Relaxed structures: Nb3MoRu

Films of Nb3MoRu were cut with (001), (010) or (110) faces. Each has the bulk's composition, and bare surfaces. Indices refer to the conventional cell of the ordered crystal (Cmcm). On the tetragonal axes of the simpler crystal in which Mo and Ru aren't told apart, (001) is of the type {110}, (010) is of the type {001} and (110) is of the type {112}. The in-plane lattice was held at the bulk's, and all atoms relaxed.

The (001) surface of Nb3MoRu (Cmcm), 9.0 Å film, relaxed in r2SCAN:
20
Lattice="8.4239 0.0075 0 -1.2173 4.3545 0 0 0 19.7271" pbc="T T F"
Nb 0.885 0.247 6.508
Nb 3.918 1.095 6.515
Nb 6.925 1.936 6.516
Mo 1.738 2.833 6.591
Ru 4.874 3.71 6.668
Ru 2.351 0.657 8.724
Mo 5.458 1.526 8.741
Nb 0.229 2.411 8.712
Nb 3.282 3.265 8.714
Nb 6.367 4.127 8.717
Nb 0.84 0.235 11.01
Nb 3.925 1.097 11.013
Nb 6.978 1.951 11.015
Mo 1.748 2.836 10.986
Ru 4.855 3.705 11.003
Ru 2.333 0.652 13.059
Mo 5.468 1.529 13.137
Nb 0.282 2.426 13.211
Nb 3.288 3.267 13.212
Nb 6.322 4.115 13.219

The (010) surface of Nb3MoRu (Cmcm), 16.1 Å film, relaxed in r2SCAN:
20
Lattice="4.5173 0 0 0 4.5214 0 0 0 27.3452" pbc="T T F"
Nb 1.129 0 6.552
Nb 3.388 2.261 6.553
Ru 3.388 0 7.997
Mo 1.129 2.261 8.004
Nb 1.129 0 9.604
Nb 3.388 2.261 9.606
Mo 3.388 0 11.22
Ru 1.129 2.261 11.241
Nb 1.129 0 12.794
Nb 3.388 2.261 12.786
Nb 3.388 0 14.551
Nb 1.129 2.261 14.559
Mo 1.129 0 16.125
Ru 3.388 2.261 16.104
Nb 3.388 0 17.741
Nb 1.129 2.261 17.74
Ru 1.129 0 19.348
Mo 3.388 2.261 19.341
Nb 3.388 0 20.793
Nb 1.129 2.261 20.792

The (110) surface of Nb3MoRu (Cmcm), 8.7 Å film, relaxed in r2SCAN:
20
Lattice="4.5173 0 0 0 8.4239 0 0 0 21.1835" pbc="T T F"
Nb 1.129 7.448 6.638
Ru 3.388 6.081 7.135
Nb 1.129 4.498 7.402
Mo 3.388 2.993 7.861
Nb 1.129 1.492 8.187
Nb 3.388 8.247 8.533
Mo 1.129 6.706 9.065
Nb 3.388 5.129 9.499
Ru 1.129 3.585 9.935
Nb 3.388 2.072 10.347
Nb 1.129 0.37 10.837
Ru 3.388 7.281 11.249
Nb 1.129 5.737 11.684
Mo 3.388 4.16 12.119
Nb 1.129 2.619 12.65
Nb 3.388 0.951 12.996
Mo 1.129 7.873 13.322
Nb 3.388 6.368 13.782
Ru 1.129 4.786 14.049
Nb 3.388 3.418 14.546
